Relaxed structures: SnSiO4

In SnSiO4, a fraction x of the Sn atoms was replaced by Hf. Every composition used one cell of 12 atoms with 2 of these sites, and the atoms and the lattice relaxed.

HfSiO4 (C2), relaxed in PBE (VASP):
{"group": "C2", "cell": {"a": 9.245, "b": 5.368, "c": 9.838, "beta": 91.88}, "sites": [["Hf", "4c", 0.1657, 0.4705, 0.5845], ["O", "2a", 0, 0.5368, 0], ["O", "2b", 0, 0.3025, 0.5], ["O", "4c", 0.1601, 0.5216, 0.7812], ["O", "4c", 0.1743, 0.7684, 0.4734], ["O", "4c", 0.2497, 0.787, 0.9945], ["Si", "4c", 0.1652, 0.5329, 0.9465]]}
